Relaxed structures: MgZn4O5

One point defect at a time was put into MgZn4O5: O vacancy (site 1 of 5); Zn vacancy (site 1 of 4); Zn vacancy (site 4 of 4). The perfect cell has 30 atoms. Its lattice was held, and the atoms relaxed.

A neutral O vacancy (site 1 of 5) in MgZn4O5 (R3m), 30-atom cell, relaxed in PBEsol (VASP):
29
Lattice="-4.842 -2.7955 0 4.842 -2.7955 0 1.614 0.9318 13.1308" pbc="T T T"
O -1.613 -2.819 1.902
O 1.633 -2.785 1.902
O 4.822 -2.783 1.902
Zn 0.017 -3.718 2.584
Zn -1.614 -0.951 2.579
Zn 1.597 -0.922 2.579
O 0.004 -3.725 4.574
O -1.614 -0.936 4.567
O 1.611 -0.93 4.567
Zn -3.225 -1.865 5.266
Zn 0 -1.861 5.266
Zn 3.226 -1.865 5.254
O 3.22 -1.868 7.244
O -3.22 -1.868 7.252
O 0 -1.854 7.252
Mg -1.603 -2.803 7.893
Mg 1.604 -2.801 7.893
Mg 4.841 -2.782 7.893
O -1.573 -2.82 9.891
O 1.573 -2.819 9.891
O 4.841 -2.748 9.891
Zn -1.614 -0.932 10.525
Zn 1.613 -0.932 10.525
Zn 0 -3.727 10.778
O -1.614 -0.932 12.508
O 1.614 -0.931 12.508
Zn 1.475 -4.578 13.048
Zn 0 -2.025 13.048
Zn 3.367 -1.784 13.048

A neutral Zn vacancy (site 1 of 4) in MgZn4O5 (R3m), 30-atom cell, spin-polarized, relaxed in PBEsol (VASP):
29
Lattice="-4.842 -2.7955 0 4.842 -2.7955 0 1.614 0.9318 13.1308" pbc="T T T"
Zn -1.614 -2.795 0.026
Zn 1.615 -2.796 0.026
O -1.616 -2.796 1.993
O 1.613 -2.797 1.993
O -0.001 -0.001 2.139
Zn -0.002 -3.749 2.608
Zn -1.597 -0.922 2.609
Zn 1.594 -0.923 2.608
O -0.001 -3.712 4.603
O -1.627 -0.939 4.604
O 1.627 -0.94 4.603
Zn -3.24 -1.871 5.253
Zn 0 -1.851 5.257
Zn 3.239 -1.87 5.257
O -3.23 -1.865 7.221
O 0 -1.861 7.227
O 3.23 -1.865 7.227
Mg -1.615 -2.794 7.844
Mg 1.614 -2.797 7.844
Mg 0.002 0.001 7.852
O -1.621 -2.79 9.817
O 1.615 -2.805 9.817
O 0.01 0.006 9.823
Zn 0.013 -3.732 10.528
Zn -1.625 -0.938 10.529
Zn 1.617 -0.918 10.528
O -0.199 -3.612 12.426
O 1.615 -1.162 12.426
O -1.416 -0.818 12.427

A neutral Zn vacancy (site 4 of 4) in MgZn4O5 (R3m), 30-atom cell, spin-polarized, relaxed in PBEsol (VASP):
29
Lattice="-4.842 -2.7955 0 4.842 -2.7955 0 1.614 0.9318 13.1308" pbc="T T T"
Zn 0.001 -5.579 0.023
Zn -1.603 -2.801 0.023
Zn 1.603 -2.802 0.023
O -1.822 -2.675 1.917
O 1.822 -2.676 1.917
O 0.001 -0.24 1.917
Zn 3.228 -3.726 2.662
Zn 1.615 -0.932 2.662
O -1.614 -0.931 4.62
O 1.614 -0.932 4.62
O 0 -3.727 4.755
Zn 1.595 -4.649 5.254
Zn -0.001 -1.885 5.254
Zn 3.247 -1.853 5.255
O -3.218 -1.87 7.242
O -0.001 -1.852 7.242
O 3.219 -1.869 7.243
Mg -1.608 -2.799 7.843
Mg 1.608 -2.799 7.839
Mg 4.842 -2.789 7.843
O -1.613 -2.797 9.827
O 1.612 -2.797 9.821
O 4.842 -2.794 9.827
Zn 0.001 -3.727 10.497
Zn 3.226 -3.727 10.491
Zn 1.614 -0.934 10.491
O 0.009 -3.722 12.462
O 3.219 -3.722 12.458
O 1.614 -0.942 12.458
